Computed properties of TiCoAgAl (I-4m2)

The starting structure is that of TiAl3 (I4/mmm), with 1/3 of the Al replaced by Ag and 1/3 of the Al replaced by Co in one ordered arrangement.

How was it computed?
The geometry is from r2SCAN (our DFT code, 500 eV cutoff) under symmetry constraints. Values from the hybrid HSE06 (our DFT code) and PBEsol (our DFT code) follow a separate relaxation.

Computing times, on virtual CPUs of a shared AMD EPYC server
Method | k-points | One run
r2SCAN (our DFT code) | 10×10×10 | 41 s on 1 CPU
r2SCAN (GPAW) | 10×10×10 | not given
PBEsol (our DFT code) | 10×10×10 | 22 s on 1 CPU
r2SCAN-L (VASP) | 10×10×10 | not given
r2SCAN+rVV10 (our DFT code) | 10×10×10 | 25 s on 1 CPU
HSE06 (our DFT code) | 8×8×8 | 64 s on 2 CPUs
HSE12s (our DFT code) | 8×8×8 | 77 s on 2 CPUs
RPA@r2SCAN (VASP) | n/a | not given
One run is the wall time to compute the 4-atom cell from scratch, at fixed geometry with those k-points, plus any analysis of its bands, orbitals and charges, which differs between methods. The RPA's time for a cell covers about twenty starts of its program, on the primitive cell and several k-meshes, which count as one run.

A machine-learned potential finds that this structure, once disturbed, distorts and gains at least 32 meV per atom. The properties listed below are for a state with no moment on Co. The Fermi velocity is from interpolated bands, which at times puts it 10 to 20% too low. HSE06 tends to make a metal's bands too wide and its moments too large, so a GGA is often nearer to measurement. The density of states is a broadened average over interpolated bands, and can be 20% or more from the value at the Fermi level itself.

Where are the atoms?
The crystal is tetragonal (I-4m2). Its primitive cell in extended XYZ format, in Å:
4
Lattice="0 -3.9221 0 -3.9221 0 0 1.961 -1.961 -3.7233" pbc="T T T"
Al 0 -1.961 -1.862
Ti 0 0 0
Co -1.961 -3.922 -1.862
Ag -1.961 -1.961 0

What does the calculation predict?
Formation energy (eV/atom): r2SCAN gives 0.011, HSE06 gives 0.155, PBEsol gives −0.102
Volume per atom (Å³): r2SCAN gives 14.32, HSE06 gives 14.26, PBEsol gives 14.08
Density of states at E_F (states/eV per atom): r2SCAN gives 0.85, HSE06 gives 0.61, PBEsol gives 0.92
Highest phonon at Γ (cm⁻¹): PBEsol gives 358
Mean Fermi velocity (10⁵ m/s): r2SCAN gives 2.4, HSE06 gives 3.3, PBEsol gives 2.3

It has no band gap in r2SCAN, and the states at the Fermi level are mainly Ti d and Co d. It has none in HSE06 or HSE12s either. The force field EAM disagrees on the volume per atom, giving 15.68 Å³.

What is known of its stability?
At 0 K, PBEsol finds it unstable against strain, though local-orbital vdW-DF-cx in the program SIESTA finds no imaginary vibration at the zone centre. The RPA's numerical error is about 5 meV per atom in a crystal with a clear gap and 15 in one without, or at times three times that, so it doesn't resolve smaller differences. Its formation energies count from magnetic elements whose own energies can be 0.1 to 0.2 eV per atom off. In RPA@r2SCAN (VASP), at the r2SCAN geometry, this crystal's formation energy from the elements is −0.005 eV/atom.